Computed properties of LiCdTeI (R3m)

LiCdTeI was derived from LiMgTeI (R3m) by replacing Mg by Cd.

Structure relaxed by r2SCAN in the program VASP. Also run on that structure: the hybrid HSE06 (VASP).

Computing times, on virtual CPUs of a shared AMD EPYC server
Method | k-points | One run
r2SCAN (VASP) | 8×8×8 | 6.3 min on 1 CPU
mTASK (VASP) | 8×8×8 | 4.9 min on 1 CPU
HSE06 (VASP) | 4×4×4 | 4.4 min on 4 CPUs
One run is the wall time to compute the 4-atom cell from scratch, at fixed geometry with those k-points, plus any analysis of its bands, orbitals and charges, which differs between methods.

Spin-orbit coupling is left out of the properties listed below, though the crystal holds I and Te. The formation energy's elemental references include the I2 molecule. For the thermal conductivity, force constants were fitted to randomly displaced supercells, with k-meshes of their own, for the phonons' Boltzmann equation with three-phonon, four-phonon and isotope scattering. The crystal is perfect, ordered and at its 0 K volume, and conduction and scattering by electrons are left out. With r2SCAN or PBEsol, half of about 90 measured crystals came within a fifth and nine in ten within a factor of 2, not counting the softest and most anharmonic, for which no value is given. Where no program gave Born charges under r2SCAN, PBEsol's were used, which in eleven tests changed a value by up to 4%. A learned potential lacks long-range dipole forces, and is typically 10 to 25% from DFT.

The crystal is trigonal (R3m). Its primitive cell in POSCAR format:
LiCdTeI
1.0
-4.6159 0 0
2.3079 -3.9975 0
2.3079 1.3325 7.5008
Li Cd Te I
1 1 1 1
Direct
0.0022 0.0011 0.0033
0.0148 0.5074 0.5223
0.757 0.8785 0.6354
0.7496 0.3748 0.1244

At 0 K, PBEsol in the program Quantum ESPRESSO finds no imaginary vibration at the zone centre.

Property | Method and value
Band gap (eV) | r2SCAN gives 1.88, HSE06 gives 2.26
Formation energy (eV/atom) | r2SCAN gives −0.996
Volume per atom (Å³) | r2SCAN gives 34.60
Mean lattice thermal conductivity at 300 K (W/(m K)) | r2SCAN gives 2.77

In r2SCAN the gap is direct; the valence edge is mainly Te p; the conduction edge is mainly Cd s and Te s. Local-orbital LDA in the program SIESTA disagrees on the volume per atom, giving 31.67 Å³. PBEsol+D3(BJ) in the program GPAW disagrees on the volume per atom, giving 31.72 Å³. The hybrid DD-RSH-CAM in the program VASP has no result, as it needs a permittivity, and no sound one was reached.